Relaxed structures: Pt2Al

One point defect at a time was put into Pt2Al: Al vacancy; O interstitial. The perfect cell has 27 atoms. Its lattice was held, and the atoms relaxed.

A neutral Al vacancy in Pt2Al (I4/mmm), 27-atom cell, relaxed in r2SCAN:
{"group": "I4/mmm", "cell": {"a": 8.547, "c": 10.784}, "sites": [["Al", "8h", 0.1705, 0.1705, 0.5], ["Al", "8i", 0, 0.3163, 0], ["Pt", "4e", 0, 0, 0.3527], ["Pt", "16m", 0.1646, 0.1646, 0.1551], ["Pt", "16n", 0, 0.3359, 0.3526]]}

A neutral Al vacancy in Pt2Al (I4/mmm), 27-atom cell, relaxed in PBEsol:
{"group": "I4/mmm", "cell": {"a": 8.518, "c": 10.727}, "sites": [["Al", "8h", 0.1707, 0.1707, 0.5], ["Al", "8i", 0, 0.3154, 0], ["Pt", "4e", 0, 0, 0.3521], ["Pt", "16m", 0.1646, 0.1646, 0.157], ["Pt", "16n", 0, 0.3362, 0.3515]]}

A neutral O interstitial in Pt2Al (I4/mmm), 27-atom cell, relaxed in r2SCAN:
{"group": "Imm2", "cell": {"a": 8.547, "b": 8.547, "c": 10.784}, "sites": [["Al", "2b", 0, 0.5, 0.6647], ["Al", "4c", 0.1736, 0, 0.1828], ["Al", "4d", 0, 0.1629, 0.665], ["Al", "8e", 0.1608, 0.3344, 0.1689], ["O", "2a", 0, 0, 0.0983], ["Pt", "2b", 0, 0.5, 0.0139], ["Pt", "2b", 0, 0.5, 0.3238], ["Pt", "4c", 0.1685, 0, 0.8171], ["Pt", "4c", 0.1694, 0, 0.5177], ["Pt", "4d", 0, 0.1731, 0.3323], ["Pt", "4d", 0, 0.1965, 0.9933], ["Pt", "8e", 0.1676, 0.3311, 0.8124], ["Pt", "8e", 0.1714, 0.3334, 0.5229]]}

A neutral O interstitial in Pt2Al (I4/mmm), 27-atom cell, relaxed in PBEsol:
{"group": "Imm2", "cell": {"a": 8.518, "b": 8.518, "c": 10.727}, "sites": [["Al", "2b", 0, 0.5, 0.6646], ["Al", "4c", 0.1746, 0, 0.1827], ["Al", "4d", 0, 0.163, 0.665], ["Al", "8e", 0.1609, 0.3342, 0.169], ["O", "2a", 0, 0, 0.0977], ["Pt", "2b", 0, 0.5, 0.0126], ["Pt", "2b", 0, 0.5, 0.3252], ["Pt", "4c", 0.1683, 0, 0.8184], ["Pt", "4c", 0.1698, 0, 0.5165], ["Pt", "4d", 0, 0.1726, 0.333], ["Pt", "4d", 0, 0.1956, 0.9931], ["Pt", "8e", 0.1676, 0.3313, 0.8137], ["Pt", "8e", 0.1713, 0.3334, 0.5213]]}
